Relaxed structures: CaHgO2

In CaHgO2, every Ca atom was replaced by Sr, Cd or Ba. Each began in the structure of CaHgO2, and the atoms and the lattice relaxed within its symmetry.

CaHgO2 (P63/mmc), relaxed in rVV10 (VASP):
{"group": "P6_3/mmc", "cell": {"a": 3.6, "c": 12.666}, "sites": [["Ca", "2a", 0, 0, 0], ["Hg", "2c", "1/3", "2/3", 0.25], ["O", "4f", "1/3", "2/3", 0.0907]]}

CaHgO2 (P63/mmc), relaxed in vdW-DF2 (VASP):
{"group": "P6_3/mmc", "cell": {"a": 3.668, "c": 12.825}, "sites": [["Ca", "2a", 0, 0, 0], ["Hg", "2c", "1/3", "2/3", 0.25], ["O", "4f", "1/3", "2/3", 0.0903]]}

SrHgO2 (P63/mmc), relaxed in r2SCAN (our DFT code) (doubtful: two programs disagree under PBEsol):
{"group": "P6_3/mmc", "cell": {"a": 3.834, "c": 12.706}, "sites": [["Hg", "2c", "1/3", "2/3", 0.25], ["O", "4f", "1/3", "2/3", 0.0954], ["Sr", "2a", 0, 0, 0]]}

SrHgO2 (P63/mmc), relaxed in PBEsol (our DFT code) (doubtful: two programs disagree under PBEsol):
{"group": "P6_3/mmc", "cell": {"a": 3.817, "c": 12.598}, "sites": [["Hg", "2c", "1/3", "2/3", 0.25], ["O", "4f", "1/3", "2/3", 0.0946], ["Sr", "2a", 0, 0, 0]]}

SrHgO2 (P63/mmc), relaxed in rVV10 (VASP):
{"group": "P6_3/mmc", "cell": {"a": 3.853, "c": 12.92}, "sites": [["Hg", "2c", "1/3", "2/3", 0.25], ["O", "4f", "1/3", "2/3", 0.094], ["Sr", "2a", 0, 0, 0]]}

SrHgO2 (P63/mmc), relaxed in vdW-DF2 (VASP):
{"group": "P6_3/mmc", "cell": {"a": 3.926, "c": 13.092}, "sites": [["Hg", "2c", "1/3", "2/3", 0.25], ["O", "4f", "1/3", "2/3", 0.0938], ["Sr", "2a", 0, 0, 0]]}

SrHgO2 (P63/mmc), relaxed in r2SCAN+D3(BJ)-ATM (our DFT code):
{"group": "P6_3/mmc", "cell": {"a": 3.814, "c": 12.702}, "sites": [["Hg", "2c", "1/3", "2/3", 0.25], ["O", "4f", "1/3", "2/3", 0.0955], ["Sr", "2a", 0, 0, 0]]}

SrHgO2 (P63/mmc), relaxed in HSE06 (our DFT code):
{"group": "P6_3/mmc", "cell": {"a": 3.853, "c": 12.681}, "sites": [["Hg", "2c", "1/3", "2/3", 0.25], ["O", "4f", "1/3", "2/3", 0.0958], ["Sr", "2a", 0, 0, 0]]}

CdHgO2 (P63/mmc), relaxed in r2SCAN (our DFT code) (doubtful: two programs disagree under PBEsol):
{"group": "P6_3/mmc", "cell": {"a": 3.49, "c": 12.455}, "sites": [["Cd", "2a", 0, 0, 0], ["Hg", "2c", "1/3", "2/3", 0.25], ["O", "4f", "1/3", "2/3", 0.0915]]}

CdHgO2 (P63/mmc), relaxed in PBEsol (our DFT code) (doubtful: two programs disagree under PBEsol):
{"group": "P6_3/mmc", "cell": {"a": 3.481, "c": 12.383}, "sites": [["Cd", "2a", 0, 0, 0], ["Hg", "2c", "1/3", "2/3", 0.25], ["O", "4f", "1/3", "2/3", 0.0909]]}

CdHgO2 (P63/mmc), relaxed in rVV10 (VASP):
{"group": "P6_3/mmc", "cell": {"a": 3.546, "c": 12.711}, "sites": [["Cd", "2a", 0, 0, 0], ["Hg", "2c", "1/3", "2/3", 0.25], ["O", "4f", "1/3", "2/3", 0.0904]]}

CdHgO2 (P63/mmc), relaxed in vdW-DF2 (VASP):
{"group": "P6_3/mmc", "cell": {"a": 3.636, "c": 12.861}, "sites": [["Cd", "2a", 0, 0, 0], ["Hg", "2c", "1/3", "2/3", 0.25], ["O", "4f", "1/3", "2/3", 0.0899]]}

CdHgO2 (P63/mmc), relaxed in r2SCAN+D3(BJ)-ATM (our DFT code):
{"group": "P6_3/mmc", "cell": {"a": 3.473, "c": 12.457}, "sites": [["Cd", "2a", 0, 0, 0], ["Hg", "2c", "1/3", "2/3", 0.25], ["O", "4f", "1/3", "2/3", 0.0917]]}

CdHgO2 (P63/mmc), relaxed in HSE06 (our DFT code):
{"group": "P6_3/mmc", "cell": {"a": 3.521, "c": 12.389}, "sites": [["Cd", "2a", 0, 0, 0], ["Hg", "2c", "1/3", "2/3", 0.25], ["O", "4f", "1/3", "2/3", 0.0917]]}

BaHgO2 (P63/mmc), relaxed in r2SCAN (our DFT code):
{"group": "P6_3/mmc", "cell": {"a": 4.125, "c": 12.938}, "sites": [["Ba", "2a", 0, 0, 0], ["Hg", "2c", "1/3", "2/3", 0.25], ["O", "4f", "1/3", "2/3", 0.0982]]}

BaHgO2 (P63/mmc), relaxed in PBEsol (our DFT code):
{"group": "P6_3/mmc", "cell": {"a": 4.095, "c": 12.811}, "sites": [["Ba", "2a", 0, 0, 0], ["Hg", "2c", "1/3", "2/3", 0.25], ["O", "4f", "1/3", "2/3", 0.0973]]}

BaHgO2 (P63/mmc), relaxed in rVV10 (VASP):
{"group": "P6_3/mmc", "cell": {"a": 4.123, "c": 13.154}, "sites": [["Ba", "2a", 0, 0, 0], ["Hg", "2c", "1/3", "2/3", 0.25], ["O", "4f", "1/3", "2/3", 0.0969]]}

BaHgO2 (P63/mmc), relaxed in vdW-DF2 (VASP):
{"group": "P6_3/mmc", "cell": {"a": 4.211, "c": 13.347}, "sites": [["Ba", "2a", 0, 0, 0], ["Hg", "2c", "1/3", "2/3", 0.25], ["O", "4f", "1/3", "2/3", 0.0968]]}

BaHgO2 (P63/mmc), relaxed in r2SCAN+D3(BJ)-ATM (our DFT code):
{"group": "P6_3/mmc", "cell": {"a": 4.103, "c": 12.938}, "sites": [["Ba", "2a", 0, 0, 0], ["Hg", "2c", "1/3", "2/3", 0.25], ["O", "4f", "1/3", "2/3", 0.0984]]}

BaHgO2 (P63/mmc), relaxed in HSE06 (our DFT code):
{"group": "P6_3/mmc", "cell": {"a": 4.134, "c": 12.929}, "sites": [["Ba", "2a", 0, 0, 0], ["Hg", "2c", "1/3", "2/3", 0.25], ["O", "4f", "1/3", "2/3", 0.0988]]}

SrHgO2 (P63/mmc), held on the lattice of CaHgO2, relaxed in r2SCAN (our DFT code):
{"group": "P6_3/mmc", "cell": {"a": 3.575, "c": 12.465}, "sites": [["Hg", "2c", "1/3", "2/3", 0.25], ["O", "4f", "1/3", "2/3", 0.096], ["Sr", "2a", 0, 0, 0]]}

SrHgO2 (P63/mmc), held on the lattice of CaHgO2, relaxed in PBEsol (our DFT code):
{"group": "P6_3/mmc", "cell": {"a": 3.561, "c": 12.374}, "sites": [["Hg", "2c", "1/3", "2/3", 0.25], ["O", "4f", "1/3", "2/3", 0.0952], ["Sr", "2a", 0, 0, 0]]}

SrHgO2 (P63/mmc), held on the lattice of CaHgO2, relaxed in rVV10 (VASP):
{"group": "P6_3/mmc", "cell": {"a": 3.6, "c": 12.666}, "sites": [["Hg", "2c", "1/3", "2/3", 0.25], ["O", "4f", "1/3", "2/3", 0.0949], ["Sr", "2a", 0, 0, 0]]}

SrHgO2 (P63/mmc), held on the lattice of CaHgO2, relaxed in vdW-DF2 (VASP):
{"group": "P6_3/mmc", "cell": {"a": 3.668, "c": 12.825}, "sites": [["Hg", "2c", "1/3", "2/3", 0.25], ["O", "4f", "1/3", "2/3", 0.0946], ["Sr", "2a", 0, 0, 0]]}

SrHgO2 (P63/mmc), held on the lattice of CaHgO2, relaxed in r2SCAN+D3(BJ)-ATM (our DFT code):
{"group": "P6_3/mmc", "cell": {"a": 3.556, "c": 12.457}, "sites": [["Hg", "2c", "1/3", "2/3", 0.25], ["O", "4f", "1/3", "2/3", 0.0961], ["Sr", "2a", 0, 0, 0]]}

SrHgO2 (P63/mmc), held on the lattice of CaHgO2, relaxed in HSE06 (our DFT code):
{"group": "P6_3/mmc", "cell": {"a": 3.603, "c": 12.433}, "sites": [["Hg", "2c", "1/3", "2/3", 0.25], ["O", "4f", "1/3", "2/3", 0.096], ["Sr", "2a", 0, 0, 0]]}
